Relaxed structures: MgCd3S4

In MgCd3S4, one S atom in 16 (next to 6 Cd) was replaced by P or Te. All runs used one cell of 32 atoms, in which the atoms and the lattice relaxed.

P substituting for S (next to 6 Cd) in MgCd3S4 (P21/m), 1 in 16, spin-polarized, relaxed in PBEsol (VASP):
32
Lattice="-6.5379 3.7746 -0.0031 6.5379 3.7746 0.0031 2.1734 3.7746 -12.4527" pbc="T T T"
S 0.447 8.493 -12.423
S 7.001 8.493 -12.418
Cd 2.724 8.493 -10.952
Cd 2.723 4.718 -10.932
Mg -0.548 6.612 -10.918
Mg 5.989 6.599 -10.915
S -1.585 4.718 -9.377
S 1.597 6.628 -9.422
S -1.586 8.493 -9.44
S 1.597 10.358 -9.422
Cd 0.564 4.718 -7.796
Cd -2.736 6.626 -7.837
Cd 3.802 6.585 -7.834
Cd 0.536 8.493 -7.794
P 2.718 4.718 -6.238
S -0.57 6.609 -6.212
S 5.968 6.602 -6.209
S 2.727 8.493 -6.242
Cd 1.645 2.853 -4.658
Cd 1.645 6.583 -4.658
Cd -1.644 4.718 -4.619
Cd 4.872 4.718 -4.617
S -5.946 4.718 -3.103
S -2.746 2.841 -3.014
S 3.792 2.821 -3.011
S 0.557 4.718 -3.032
Cd -0.551 2.831 -1.503
Mg -3.805 4.718 -1.539
Mg 2.725 4.718 -1.545
Cd -0.551 6.605 -1.503
S -4.832 2.829 -0.034
S 1.706 2.833 -0.03

Te substituting for S (next to 6 Cd) in MgCd3S4 (P21/m), 1 in 16, relaxed in PBEsol (VASP):
32
Lattice="-6.6183 3.814 -0.0019 6.6183 3.814 0.0019 2.2025 3.814 -12.4782" pbc="T T T"
S 7.102 8.582 -12.471
S 0.425 8.582 -12.413
Mg -0.543 6.695 -10.957
Mg 6.075 6.654 -10.956
Cd 2.725 8.582 -11
Cd 2.764 4.768 -10.947
S 1.626 6.692 -9.453
S 5.026 8.582 -9.527
S 1.626 10.471 -9.453
S -1.607 8.582 -9.436
Cd 0.447 4.768 -7.892
Cd -2.707 6.594 -7.937
Cd 3.912 6.755 -7.935
Cd 0.554 8.582 -7.792
S 2.801 8.582 -6.321
Te 2.731 4.768 -6.187
S -0.58 6.674 -6.245
S 6.038 6.676 -6.244
Cd -1.658 4.768 -4.656
Cd 1.598 2.773 -4.579
Cd 1.598 6.762 -4.579
Cd 5.058 4.768 -4.544
S 3.856 2.838 -3.006
S -2.762 2.883 -3.008
S -6.008 4.768 -3.04
S 0.54 4.768 -2.992
Mg 2.761 4.768 -1.562
Cd -0.581 2.897 -1.469
Mg -3.823 4.768 -1.518
Cd -0.581 6.638 -1.469
S -4.897 2.861 -0.033
S 1.721 2.86 -0.031
